Relaxed structures: CuTlO2

In CuTlO2, every Tl atom was replaced by Fe, Ga or In. Each began in the structure of CuTlO2, and the atoms and the lattice relaxed within its symmetry.

CuTlO2 (R-3m), relaxed in r2SCAN (our DFT code):
{"group": "R-3m", "cell": {"a": 3.477, "c": 17.506}, "sites": [["Cu", "3a", 0, 0, 0], ["O", "6c", 0, 0, 0.1032], ["Tl", "3b", 0, 0, 0.5]]}

CuTlO2 (R-3m), relaxed in AM05 (VASP):
{"group": "R-3m", "cell": {"a": 3.492, "c": 17.493}, "sites": [["Cu", "3a", 0, 0, 0], ["O", "6c", 0, 0, 0.103], ["Tl", "3b", 0, 0, 0.5]]}

CuTlO2 (R-3m), relaxed in BEEF-vdW (VASP):
{"group": "R-3m", "cell": {"a": 3.564, "c": 17.907}, "sites": [["Cu", "3a", 0, 0, 0], ["O", "6c", 0, 0, 0.1029], ["Tl", "3b", 0, 0, 0.5]]}

CuTlO2 (R-3m), relaxed in r2SCAN+rVV10 (our DFT code):
{"group": "R-3m", "cell": {"a": 3.454, "c": 17.502}, "sites": [["Cu", "3a", 0, 0, 0], ["O", "6c", 0, 0, 0.103], ["Tl", "3b", 0, 0, 0.5]]}

CuTlO2 (R-3m), relaxed in LDA (SIESTA):
{"group": "R-3m", "cell": {"a": 3.447, "c": 17.377}, "sites": [["Cu", "3a", 0, 0, 0], ["O", "6c", 0, 0, 0.1028], ["Tl", "3b", 0, 0, 0.5]]}

CuFeO2 (R-3m), spin-polarized, relaxed in AM05 (VASP) (doubtful):
{"group": "R-3m", "cell": {"a": 2.78, "c": 17.319}, "sites": [["Cu", "3a", 0, 0, 0], ["Fe", "3b", 0, 0, 0.5], ["O", "6c", 0, 0, 0.1068]]}

CuFeO2 (R-3m), spin-polarized, relaxed in BEEF-vdW (VASP):
{"group": "R-3m", "cell": {"a": 3.073, "c": 17.482}, "sites": [["Cu", "3a", 0, 0, 0], ["Fe", "3b", 0, 0, 0.5], ["O", "6c", 0, 0, 0.1059]]}

CuFeO2 (R-3m), spin-polarized, relaxed in r2SCAN+rVV10 (our DFT code):
{"group": "R-3m", "cell": {"a": 3.008, "c": 17.186}, "sites": [["Cu", "3a", 0, 0, 0], ["Fe", "3b", 0, 0, 0.5], ["O", "6c", 0, 0, 0.1057]]}

CuFeO2 (R-3m), spin-polarized, relaxed in HSE06 (our DFT code):
{"group": "R-3m", "cell": {"a": 3.039, "c": 17.175}, "sites": [["Cu", "3a", 0, 0, 0], ["Fe", "3b", 0, 0, 0.5], ["O", "6c", 0, 0, 0.107]]}

CuFeO2 (R-3m), spin-polarized, relaxed in HISS (our DFT code):
{"group": "R-3m", "cell": {"a": 3.03, "c": 17.107}, "sites": [["Cu", "3a", 0, 0, 0], ["Fe", "3b", 0, 0, 0.5], ["O", "6c", 0, 0, 0.1073]]}

CuGaO2 (R-3m), relaxed in AM05 (VASP):
{"group": "R-3m", "cell": {"a": 2.977, "c": 17.144}, "sites": [["Cu", "3a", 0, 0, 0], ["Ga", "3b", 0, 0, 0.5], ["O", "6c", 0, 0, 0.1077]]}

CuGaO2 (R-3m), relaxed in BEEF-vdW (VASP):
{"group": "R-3m", "cell": {"a": 3.03, "c": 17.455}, "sites": [["Cu", "3a", 0, 0, 0], ["Ga", "3b", 0, 0, 0.5], ["O", "6c", 0, 0, 0.1083]]}

CuInO2 (R-3m), relaxed in AM05 (VASP):
{"group": "R-3m", "cell": {"a": 3.317, "c": 17.313}, "sites": [["Cu", "3a", 0, 0, 0], ["In", "3b", 0, 0, 0.5], ["O", "6c", 0, 0, 0.1055]]}

CuInO2 (R-3m), held on the lattice of CuTlO2, relaxed in r2SCAN (our DFT code):
{"group": "R-3m", "cell": {"a": 3.477, "c": 17.507}, "sites": [["Cu", "3a", 0, 0, 0], ["In", "3b", 0, 0, 0.5], ["O", "6c", 0, 0, 0.1069]]}

CuInO2 (R-3m), held on the lattice of CuTlO2, relaxed in PBEsol (our DFT code):
{"group": "R-3m", "cell": {"a": 3.482, "c": 17.441}, "sites": [["Cu", "3a", 0, 0, 0], ["In", "3b", 0, 0, 0.5], ["O", "6c", 0, 0, 0.1065]]}

CuInO2 (R-3m), held on the lattice of CuTlO2, relaxed in AM05 (VASP):
{"group": "R-3m", "cell": {"a": 3.492, "c": 17.493}, "sites": [["Cu", "3a", 0, 0, 0], ["In", "3b", 0, 0, 0.5], ["O", "6c", 0, 0, 0.1066]]}

CuInO2 (R-3m), held on the lattice of CuTlO2, relaxed in BEEF-vdW (VASP):
{"group": "R-3m", "cell": {"a": 3.564, "c": 17.907}, "sites": [["Cu", "3a", 0, 0, 0], ["In", "3b", 0, 0, 0.5], ["O", "6c", 0, 0, 0.107]]}

CuInO2 (R-3m), held on the lattice of CuTlO2, relaxed in r2SCAN+rVV10 (our DFT code):
{"group": "R-3m", "cell": {"a": 3.454, "c": 17.503}, "sites": [["Cu", "3a", 0, 0, 0], ["In", "3b", 0, 0, 0.5], ["O", "6c", 0, 0, 0.1067]]}

CuInO2 (R-3m), held on the lattice of CuTlO2, relaxed in HSE06 (our DFT code):
{"group": "R-3m", "cell": {"a": 3.457, "c": 17.474}, "sites": [["Cu", "3a", 0, 0, 0], ["In", "3b", 0, 0, 0.5], ["O", "6c", 0, 0, 0.1073]]}

CuInO2 (R-3m), held on the lattice of CuTlO2, relaxed in HISS (our DFT code):
{"group": "R-3m", "cell": {"a": 3.424, "c": 17.401}, "sites": [["Cu", "3a", 0, 0, 0], ["In", "3b", 0, 0, 0.5], ["O", "6c", 0, 0, 0.1074]]}
